Relaxed structures: Ge6SSeTe4

In Ge6SSeTe4, one Se atom in 4 was replaced by O, As or Br. All runs used one cell of 48 atoms, in which the atoms and the lattice relaxed.

Ge6SSeTe4 (P1), relaxed in PBEsol:
48
Lattice="-2.3675 -8.1274 6.6098 2.3578 -8.1259 -6.6114 8.5658 2.0374 6.7137" pbc="T T T"
Ge 4.805 -8.133 -3.252
Te 2.52 -12.183 -1.614
Te 2.522 -8.12 -1.613
S 6.307 -6.087 -1.562
Te 2.524 -4.056 -1.613
Ge 7.125 -8.127 -0.185
Ge 3.563 -10.151 0.015
Ge 3.565 -6.088 0.015
Ge 3.568 -2.024 0.016
Te 1.371 -14.225 1.733
Te 1.374 -10.162 1.733
Te 1.376 -6.099 1.734
Te 8.533 -6.086 1.715
Te 1.379 -2.035 1.734
Te 5.035 -12.185 1.762
Te 5.037 -8.121 1.763
Te 5.04 -4.058 1.763
Ge 2.44 -12.197 3.358
Ge 2.442 -8.134 3.359
Ge 9.502 -8.122 3.41
Ge 2.444 -4.071 3.359
Ge 9.504 -4.059 3.41
Ge 5.905 -10.151 3.522
Ge 5.907 -6.088 3.523
Ge 5.91 -2.025 3.523
S 3.942 -10.151 5.048
Te 0.159 -8.12 4.997
S 3.944 -6.088 5.048
S 3.947 -2.025 5.049
Se 7.476 -12.188 5.105
Se 7.478 -8.125 5.105
Se 7.481 -4.062 5.105
Se 7.483 0.002 5.106
Ge 4.76 -12.191 6.425
Ge 4.762 -8.128 6.425
Ge 4.765 -4.065 6.426
Ge 8.371 -14.217 6.586
Ge 8.374 -10.154 6.587
Ge 1.202 -6.088 6.626
Ge 8.376 -6.09 6.587
Ge 8.379 -2.027 6.587
Te 6.168 -10.15 8.325
Te 6.17 -6.087 8.325
Te 6.172 -2.023 8.326
Te 2.675 -8.122 8.373
Ge 7.139 -8.123 10.021
Ge 7.141 -4.06 10.021
Ge 3.545 -6.089 10.133

Ge6SSeTe4 (P1), relaxed in HSE06:
48
Lattice="-2.3885 -8.1711 6.6124 2.359 -8.1509 -6.5982 9.0917 2.0496 6.879" pbc="T T T"
Ge 4.893 -8.147 -3.217
Te 2.623 -12.228 -1.558
Te 2.63 -8.148 -1.561
Te 2.638 -4.067 -1.565
S 6.683 -6.098 -1.418
Ge 3.669 -10.194 0.043
Ge 7.427 -8.187 -0.033
Ge 3.676 -6.113 0.039
Ge 3.684 -2.033 0.036
Te 1.508 -14.272 1.776
Te 1.516 -10.192 1.773
Te 1.523 -6.111 1.769
Te 1.53 -2.031 1.765
Te 5.301 -12.233 1.87
Te 5.309 -8.153 1.866
Te 9.024 -6.099 1.891
Te 5.316 -4.072 1.863
Ge 2.512 -12.238 3.392
Ge 2.52 -8.157 3.389
Ge 2.527 -4.077 3.385
Ge 6.181 -10.192 3.607
Ge 9.959 -8.15 3.577
Ge 6.188 -6.111 3.604
Ge 9.966 -4.07 3.573
Ge 6.195 -2.031 3.6
Te 0.256 -8.158 5.044
S 4.301 -10.188 5.191
S 4.309 -6.108 5.187
S 4.316 -2.027 5.184
Se 7.98 -12.229 5.272
Se 7.987 -8.148 5.269
Se 7.995 -4.068 5.265
Se 8.002 0.013 5.262
Ge 5.046 -12.278 6.576
Ge 5.053 -8.197 6.572
Ge 1.303 -6.123 6.645
Ge 5.061 -4.117 6.568
Ge 8.829 -14.274 6.738
Ge 8.837 -10.194 6.734
Ge 8.844 -6.113 6.731
Ge 8.851 -2.033 6.727
Te 6.643 -10.189 8.5
Te 2.935 -8.163 8.472
Te 6.651 -6.109 8.496
Te 6.658 -2.028 8.493
Ge 7.585 -8.16 10.182
Ge 3.814 -6.121 10.209
Ge 7.592 -4.08 10.179

As substituting for Se in Ge6SSeTe4 (P1), 1 in 4, relaxed in PBEsol:
48
Lattice="-2.3605 -8.0808 6.6249 2.3565 -8.0811 -6.6266 8.5068 2.0232 6.7144" pbc="T T T"
Ge 4.817 -8.079 -3.278
Te 2.499 -12.117 -1.622
Te 2.501 -8.084 -1.625
S 6.269 -6.053 -1.567
Te 2.518 -4.032 -1.618
Ge 7.099 -8.086 -0.196
Ge 3.553 -10.1 0.001
Ge 3.547 -6.064 0.005
Ge 3.571 -2.022 0.049
Te 1.366 -14.151 1.739
Te 1.361 -10.107 1.725
Te 1.367 -6.065 1.736
Te 8.48 -6.047 1.706
Te 1.373 -2.026 1.732
Te 5.009 -12.111 1.76
Te 5.003 -8.078 1.754
Te 5.01 -4.045 1.764
Ge 2.438 -12.13 3.354
Ge 2.438 -8.088 3.367
Ge 2.434 -4.058 3.351
Ge 9.452 -4.03 3.406
Ge 9.346 -8.077 3.461
Ge 5.888 -2.018 3.509
Ge 5.9 -10.038 3.563
Ge 5.902 -6.117 3.563
S 3.923 -10.077 5.043
Te 0.16 -8.074 5.018
S 3.923 -6.084 5.044
Se 7.419 -12.121 5.1
As 7.324 -8.08 5.074
Se 7.422 -4.042 5.103
S 3.921 -2.016 5.067
Se 7.428 0 5.114
Ge 4.733 -12.136 6.446
Ge 4.793 -8.082 6.373
Ge 4.739 -4.022 6.444
Ge 8.278 -10.014 6.53
Ge 8.284 -6.141 6.528
Ge 8.334 -14.13 6.595
Ge 8.337 -2.023 6.599
Ge 1.202 -6.038 6.656
Te 6.119 -10.091 8.341
Te 6.118 -6.059 8.337
Te 6.122 -2.021 8.328
Te 2.653 -8.075 8.387
Ge 7.094 -8.072 10.032
Ge 7.095 -4.052 10.028
Ge 3.527 -6.047 10.138

As substituting for Se in Ge6SSeTe4 (P1), 1 in 4, relaxed in r2SCAN:
48
Lattice="-2.3941 -8.0953 6.6156 2.3558 -8.0572 -6.5826 9.3132 2.0255 6.9475" pbc="T T T"
Ge 4.98 -8.058 -3.173
Te 2.655 -12.096 -1.532
Te 2.663 -8.063 -1.55
Te 2.689 -4.018 -1.548
S 6.822 -6.032 -1.349
Ge 7.573 -8.099 0.03
Ge 3.695 -10.08 0.062
Ge 3.703 -6.049 0.06
Ge 3.75 -2.011 0.091
Te 1.579 -14.135 1.826
Te 1.553 -10.095 1.789
Te 1.57 -6.053 1.794
Te 1.601 -2.016 1.793
Te 5.429 -12.099 1.925
Te 5.448 -8.07 1.908
Te 9.215 -6.025 1.946
Te 5.449 -4.044 1.907
Ge 2.567 -12.108 3.421
Ge 2.569 -8.083 3.41
Ge 2.576 -4.045 3.414
Ge 6.321 -2.011 3.614
Ge 6.345 -10.027 3.694
Ge 10.007 -8.06 3.718
Ge 6.369 -6.113 3.683
Ge 10.162 -4.023 3.65
Te 0.316 -8.08 5.072
S 4.487 -10.033 5.234
S 4.507 -6.086 5.227
S 4.472 -2.038 5.238
Se 8.179 -12.106 5.346
As 7.999 -8.066 5.299
Se 8.194 -4.027 5.329
Se 8.235 0.007 5.341
Ge 5.294 -8.095 6.56
Ge 5.216 -4.065 6.642
Ge 5.188 -12.169 6.665
Ge 1.359 -6.053 6.686
Ge 8.963 -6.139 6.75
Ge 9.04 -14.113 6.829
Ge 8.959 -9.988 6.753
Ge 9.067 -2.03 6.813
Te 3.05 -8.086 8.509
Te 6.853 -2.015 8.547
Te 6.826 -10.092 8.587
Te 6.832 -6.047 8.583
Ge 3.927 -6.069 10.228
Ge 7.788 -8.08 10.263
Ge 7.789 -4.041 10.252

As substituting for Se in Ge6SSeTe4 (P1), 1 in 4, relaxed in HSE06:
48
Lattice="-2.3521 -8.0792 6.5914 2.3506 -8.0585 -6.5667 9.1689 2.0077 6.9087" pbc="T T T"
Ge 4.957 -8.057 -3.177
Te 2.638 -12.102 -1.531
Te 2.639 -8.072 -1.547
Te 2.651 -4.033 -1.539
S 6.714 -6.059 -1.364
Ge 7.491 -8.075 0.002
Ge 3.685 -10.084 0.055
Ge 3.688 -6.058 0.057
Ge 3.713 -2.023 0.092
Te 1.565 -14.129 1.809
Te 1.537 -10.089 1.782
Te 1.547 -6.056 1.788
Te 1.558 -2.022 1.789
Te 5.37 -12.097 1.909
Te 5.372 -8.077 1.899
Te 9.078 -6.044 1.925
Te 5.372 -4.052 1.892
Ge 2.571 -12.1 3.399
Ge 2.573 -8.074 3.401
Ge 2.57 -4.043 3.394
Ge 10.037 -4.03 3.611
Ge 6.257 -2.02 3.597
Ge 6.291 -10.029 3.676
Ge 9.913 -8.067 3.675
Ge 6.3 -6.118 3.663
Te 0.312 -8.077 5.06
S 4.407 -10.048 5.206
S 4.416 -6.092 5.192
S 4.378 -2.037 5.206
Se 8.069 -12.111 5.305
As 7.903 -8.075 5.262
Se 8.057 -4.042 5.291
Se 8.076 -0.013 5.302
Ge 5.23 -8.072 6.513
Ge 5.139 -12.137 6.613
Ge 5.146 -4.024 6.595
Ge 8.88 -9.994 6.713
Ge 8.872 -6.144 6.709
Ge 1.363 -6.044 6.662
Ge 8.945 -14.115 6.781
Ge 8.943 -2.041 6.765
Te 6.726 -10.098 8.532
Te 3.017 -8.085 8.471
Te 6.722 -6.064 8.53
Te 6.729 -2.037 8.509
Ge 7.689 -8.079 10.198
Ge 3.893 -6.066 10.187
Ge 7.694 -4.053 10.193

Br substituting for Se in Ge6SSeTe4 (P1), 1 in 4, relaxed in PBEsol:
48
Lattice="-2.3813 -8.1741 6.6072 2.363 -8.1683 -6.6066 8.5703 2.0527 6.698" pbc="T T T"
Ge 4.836 -8.228 -3.17
Te 2.5 -12.239 -1.605
Te 2.508 -8.163 -1.606
S 6.284 -6.116 -1.572
Te 2.508 -4.073 -1.619
Ge 7.103 -8.142 -0.209
Ge 3.545 -10.201 0.02
Ge 3.574 -6.113 -0.007
Te 1.373 -14.324 1.748
Te 5.013 -12.257 1.75
Te 1.357 -10.213 1.739
Te 8.536 -6.122 1.694
Te 5.017 -4.071 1.75
Te 1.408 -2.047 1.745
Te 5.026 -8.159 1.76
Te 1.388 -6.112 1.752
Ge 9.71 -8.166 3.216
Ge 2.432 -12.248 3.359
Ge 2.441 -8.195 3.358
Ge 2.476 -4.059 3.436
Ge 9.51 -4.092 3.391
Ge 5.88 -10.24 3.487
Ge 5.884 -6.083 3.492
Ge 5.883 -2.03 3.521
S 3.886 -10.226 5.046
Te 0.132 -8.167 4.983
S 3.902 -6.096 5.044
S 3.888 -2.018 5.007
Se 7.479 -12.276 5.109
Br 7.551 -8.161 5.117
Se 7.49 -4.052 5.107
Se 7.473 0.008 5.067
Ge 4.734 -12.251 6.386
Ge 4.71 -8.194 6.432
Ge 4.738 -4.126 6.382
Ge 8.377 -2.006 6.548
Ge 8.372 -14.319 6.554
Ge 1.217 -10.206 6.551
Ge 1.193 -6.133 6.589
Ge 8.459 -10.43 6.719
Ge 8.46 -5.901 6.717
Te 6.152 -10.22 8.307
Te 6.155 -6.092 8.303
Te 6.165 -2.018 8.303
Te 2.636 -8.163 8.364
Ge 7.127 -8.166 9.978
Ge 7.135 -4.056 9.995
Ge 3.516 -6.123 10.128

Br substituting for Se in Ge6SSeTe4 (P1), 1 in 4, relaxed in r2SCAN:
48
Lattice="-2.4881 -8.3423 6.6423 2.3291 -8.2313 -6.5622 9.2419 2.1221 6.8708" pbc="T T T"
Ge 5.045 -8.353 -3.032
Te 2.624 -4.063 -1.566
Te 2.549 -12.347 -1.525
Te 2.684 -8.242 -1.504
S 6.706 -6.089 -1.406
Ge 7.383 -8.15 -0.068
Ge 3.687 -2.037 0.028
Ge 3.598 -10.342 0.11
Ge 3.66 -6.179 0.067
Te 1.349 -14.452 1.792
Te 1.431 -10.314 1.803
Te 1.494 -6.209 1.801
Te 1.584 -2.059 1.842
Te 5.284 -12.427 1.928
Te 5.309 -8.215 1.898
Te 9.152 -6.106 1.909
Te 5.321 -4.064 1.888
Ge 2.367 -12.413 3.386
Ge 2.448 -8.318 3.423
Ge 2.497 -4.155 3.431
Ge 10.198 -8.216 3.453
Ge 6.174 -10.348 3.618
Ge 6.201 -6.153 3.597
Ge 10.122 -4.121 3.614
Ge 6.113 -1.938 3.596
S 4.133 -1.669 5.002
Te 0.18 -8.29 5.069
S 4.289 -10.363 5.225
Se 8.151 0.039 5.242
Br 8.17 -8.126 5.265
S 4.361 -6.328 5.266
Se 8.159 -4.025 5.313
Se 8.049 -12.43 5.361
Ge 4.985 -12.466 6.645
Ge 5.091 -8.479 6.607
Ge 1.187 -6.227 6.637
Ge 5.102 -4.518 6.649
Ge 8.969 -1.998 6.739
Ge 9.013 2.062 6.693
Ge 9.024 -5.885 6.863
Ge 9.006 -10.646 6.982
Te 2.915 -8.265 8.435
Te 6.728 -6.097 8.468
Te 6.769 -1.996 8.487
Te 6.709 -10.383 8.579
Ge 7.631 -8.343 10.233
Ge 3.773 -6.238 10.23
Ge 7.663 -4.08 10.194

Br substituting for Se in Ge6SSeTe4 (P1), 1 in 4, relaxed in HSE06:
48
Lattice="-2.4643 -8.3399 6.64 2.3401 -8.238 -6.5586 9.0557 2.1041 6.8107" pbc="T T T"
Ge 5.023 -8.365 -3.033
Te 2.585 -4.079 -1.577
Te 2.527 -12.362 -1.536
Te 2.649 -8.259 -1.514
S 6.608 -6.125 -1.444
Ge 7.308 -8.152 -0.096
Ge 3.65 -2.04 0.011
Ge 3.582 -10.351 0.1
Ge 3.634 -6.191 0.056
Te 1.338 -14.463 1.783
Te 1.41 -10.325 1.793
Te 1.464 -6.21 1.791
Te 5.237 -4.076 1.849
Te 1.537 -2.065 1.824
Te 5.203 -12.448 1.9
Te 5.224 -8.228 1.864
Te 8.985 -6.131 1.856
Ge 2.363 -12.416 3.38
Ge 2.436 -8.327 3.412
Ge 10.042 -8.245 3.389
Ge 2.472 -4.14 3.421
Ge 6.092 -10.362 3.581
Ge 6.121 -6.162 3.557
Ge 9.956 -4.14 3.563
Ge 6.039 -1.951 3.564
S 4.051 -1.697 4.97
Te 0.154 -8.301 5.051
S 4.192 -10.36 5.181
Br 7.98 -8.176 5.202
S 4.256 -6.336 5.218
Se 7.961 0.027 5.188
Se 7.887 -12.439 5.297
Se 7.982 -4.058 5.26
Ge 4.913 -12.452 6.598
Ge 5.007 -8.453 6.567
Ge 1.162 -6.234 6.624
Ge 5 -4.519 6.61
Ge 8.707 -14.508 6.716
Ge 8.797 -2.021 6.684
Ge 8.865 -5.915 6.813
Ge 8.852 -10.644 6.92
Te 2.844 -8.277 8.407
Te 6.572 -6.125 8.423
Te 6.599 -2.028 8.428
Te 6.554 -10.411 8.524
Ge 7.515 -4.09 10.132
Ge 7.478 -8.365 10.181
Ge 3.703 -6.251 10.203
